Relaxed structures: CaWO4

Films of CaWO4 with (101) faces were cut to different thicknesses. Each has the bulk's composition, and bare surfaces. The in-plane lattice was held at the bulk's, and all atoms relaxed.

The (101) surface of CaWO4 (I41/a), 4.7 Å film, relaxed in HSE06:
12
Lattice="5.2628 0 0 -2.6314 6.2798 0 0 0 16.5533" pbc="T T F"
O 3.473 2.644 6.117
O -0.184 6.163 6.181
Ca -0.095 4.038 6.903
W 2.592 1.423 7.039
O 0.943 2.019 7.46
O 1.866 4.744 7.978
O 3.396 1.178 8.575
O -0.943 3.903 9.094
W 2.671 4.5 9.515
Ca 0.095 1.884 9.651
O 1.79 3.279 10.437
O -2.448 6.04 10.372

The (101) surface of CaWO4 (I41/a), 4.7 Å film, relaxed in PBEsol:
12
Lattice="5.2234 0 0 -2.6117 6.2024 0 0 0 16.5533" pbc="T T F"
O 3.436 2.662 6.119
O -0.168 6.091 6.151
Ca -0.099 4.004 6.916
W 2.562 1.421 7.041
O 0.891 1.986 7.457
O 1.859 4.691 7.963
O 3.364 1.159 8.59
O -0.891 3.863 9.096
W 2.661 4.428 9.513
Ca 0.099 1.846 9.637
O 1.787 3.188 10.435
O -2.443 5.962 10.403

The (101) surface of CaWO4 (I41/a), 4.7 Å film, relaxed in r2SCAN:
12
Lattice="5.2427 0 0 -2.6214 6.2471 0 0 0 16.5533" pbc="T T F"
O 3.441 2.651 6.132
O -0.184 6.131 6.169
Ca -0.089 4.017 6.894
W 2.568 1.415 7.055
O 0.905 1.994 7.47
O 1.873 4.73 7.951
O 3.37 1.161 8.602
O -0.905 3.898 9.083
W 2.675 4.477 9.499
Ca 0.089 1.875 9.659
O 1.801 3.241 10.421
O -2.437 6.008 10.385

The (101) surface of CaWO4 (I41/a), 9.5 Å film, relaxed in HSE06:
24
Lattice="5.2628 0 0 -2.6314 6.2798 0 0 0 21.2909" pbc="T T F"
O 3.742 1.985 6.375
Ca -0.032 3.768 6.789
O -0.58 5.985 6.781
O 1.945 5.061 7.297
W 2.689 1.167 7.531
O 1.292 2.241 7.845
O -1.339 3.601 8.64
W 2.646 4.825 8.885
O 3.506 0.809 9.093
O -1.817 6.248 9.613
O 1.337 4.247 9.946
Ca 0.001 2.182 10.09
Ca -0.001 5.967 11.201
O -1.337 3.902 11.345
O 1.817 1.901 11.678
O 4.388 1.06 12.198
W 2.617 3.324 12.406
O 1.339 4.548 12.651
O -1.292 5.908 13.446
W -0.058 0.702 13.76
O 3.318 3.088 13.994
O 0.58 2.164 14.51
Ca 0.032 4.381 14.502
O 1.52 6.164 14.916

The (101) surface of CaWO4 (I41/a), 9.5 Å film, relaxed in PBEsol:
24
Lattice="5.2234 0 0 -2.6117 6.2024 0 0 0 21.2909" pbc="T T F"
O 3.703 1.919 6.388
Ca -0.058 3.697 6.809
O -0.648 5.878 6.836
O 1.878 5.014 7.282
W 2.657 1.128 7.584
O 1.269 2.232 7.9
O -1.365 3.514 8.634
W 2.6 4.778 8.879
O 3.513 0.748 9.138
O -1.769 6.186 9.607
O 1.305 4.195 9.97
Ca 0 2.159 10.097
Ca 0 5.889 11.194
O -1.305 3.854 11.321
O 1.769 1.863 11.684
O 4.322 1.098 12.153
W 2.623 3.27 12.412
O 1.365 4.534 12.657
O -1.269 5.816 13.391
W -0.045 0.718 13.707
O 3.345 3.035 14.009
O 0.648 2.17 14.455
Ca 0.058 4.352 14.482
O 1.521 6.129 14.903

The (101) surface of CaWO4 (I41/a), 9.5 Å film, relaxed in r2SCAN:
24
Lattice="5.2427 0 0 -2.6214 6.2471 0 0 0 21.2909" pbc="T T F"
O 3.709 1.94 6.381
Ca -0.053 3.73 6.786
O -0.638 5.932 6.826
O 1.897 5.045 7.284
W 2.66 1.143 7.567
O 1.27 2.239 7.884
O -1.362 3.557 8.631
W 2.617 4.808 8.877
O 3.505 0.776 9.123
O -1.794 6.22 9.61
O 1.317 4.229 9.959
Ca -0.001 2.175 10.093
Ca 0.001 5.932 11.198
O -1.317 3.878 11.332
O 1.794 1.886 11.681
O 4.359 1.083 12.168
W 2.626 3.298 12.414
O 1.362 4.55 12.66
O -1.27 5.867 13.407
W -0.039 0.716 13.724
O 3.345 3.061 14.007
O 0.638 2.175 14.465
Ca 0.053 4.376 14.505
O 1.534 6.166 14.91

The (101) surface of CaWO4 (I41/a), 14.2 Å film, relaxed in HSE06:
36
Lattice="5.2628 0 0 -2.6314 6.2798 0 0 0 26.0286" pbc="T T F"
O 3.745 2.009 6.342
O -0.564 6.003 6.731
Ca -0.034 3.785 6.766
O 1.952 5.059 7.296
W 2.694 1.182 7.494
O 1.29 2.25 7.821
O -1.343 3.6 8.621
W 2.641 4.82 8.887
O 3.51 0.81 9.05
O -1.805 6.242 9.591
O 1.317 4.26 9.948
Ca 0.012 2.185 10.028
Ca 0.003 5.928 11.199
O -1.401 3.901 11.311
O 1.838 1.912 11.683
O 4.465 1.098 12.038
W 2.617 3.329 12.437
O 1.352 4.542 12.73
O -1.352 5.833 13.299
W 0.015 0.767 13.591
O 3.429 2.997 13.991
O 0.794 2.184 14.346
O 4.033 0.194 14.718
Ca -0.003 4.447 14.83
Ca 2.62 1.911 16.001
O -1.317 6.115 16.08
O 1.805 4.133 16.437
O -0.879 3.285 16.979
W 2.622 5.555 17.141
O 3.975 0.496 17.408
O 1.341 1.845 18.208
W -0.063 2.913 18.534
O -1.952 5.316 18.732
Ca 2.666 0.31 19.263
O 0.564 4.372 19.297
O 4.149 2.086 19.687

The (101) surface of CaWO4 (I41/a), 14.2 Å film, relaxed in PBEsol:
36
Lattice="5.2234 0 0 -2.6117 6.2024 0 0 0 26.0286" pbc="T T F"
O 3.705 1.916 6.381
Ca -0.065 3.692 6.805
O -0.638 5.875 6.81
O 1.88 4.992 7.306
W 2.656 1.121 7.572
O 1.263 2.221 7.894
O -1.373 3.491 8.631
W 2.59 4.749 8.905
O 3.504 0.729 9.124
O -1.769 6.163 9.601
O 1.277 4.184 9.993
Ca -0.002 2.144 10.056
Ca -0.004 5.841 11.211
O -1.398 3.844 11.291
O 1.78 1.853 11.701
O 4.392 1.097 12.032
W 2.591 3.274 12.448
O 1.336 4.513 12.746
O -1.336 5.734 13.283
W 0.021 0.771 13.58
O 3.443 2.948 13.997
O 0.832 2.192 14.328
O 4.01 0.201 14.738
Ca 0.005 4.407 14.818
Ca 2.614 1.901 15.972
O -1.277 6.063 16.035
O 1.769 4.085 16.428
O -0.893 3.316 16.904
W 2.633 5.499 17.124
O 3.985 0.554 17.398
O 1.348 1.823 18.134
W -0.044 2.924 18.456
O -1.88 5.256 18.723
Ca 2.677 0.353 19.224
O 0.638 4.373 19.219
O 4.13 2.128 19.647

The (101) surface of CaWO4 (I41/a), 14.2 Å film, relaxed in r2SCAN (second run):
36
Lattice="5.2428 0 0 -2.6214 6.247 0 0 0 26.0286" pbc="T T F"
O 3.714 1.955 6.362
Ca -0.056 3.743 6.771
O -0.628 5.946 6.79
O 1.901 5.044 7.292
W 2.664 1.153 7.544
O 1.27 2.248 7.867
O -1.366 3.557 8.616
W 2.612 4.804 8.886
O 3.505 0.776 9.097
O -1.785 6.217 9.593
Ca 0.004 2.18 10.044
O 1.3 4.238 9.969
Ca 0.001 5.897 11.205
O -1.386 3.877 11.298
O 1.81 1.893 11.686
O 4.428 1.1 12.035
W 2.609 3.31 12.439
O 1.346 4.535 12.738
O -1.346 5.786 13.29
W 0.012 0.764 13.59
O 3.436 2.974 13.994
O 0.811 2.181 14.343
O 4.008 0.197 14.73
Ca -0.001 4.424 14.824
Ca 2.617 1.894 15.984
O -1.3 6.083 16.059
O 1.785 4.104 16.435
O -0.883 3.298 16.931
W 2.631 5.517 17.143
O 3.987 0.517 17.413
O 1.351 1.826 18.161
W -0.042 2.921 18.485
O -1.901 5.277 18.737
O 0.628 4.375 19.238
Ca 2.677 0.331 19.258
O 4.151 2.119 19.666
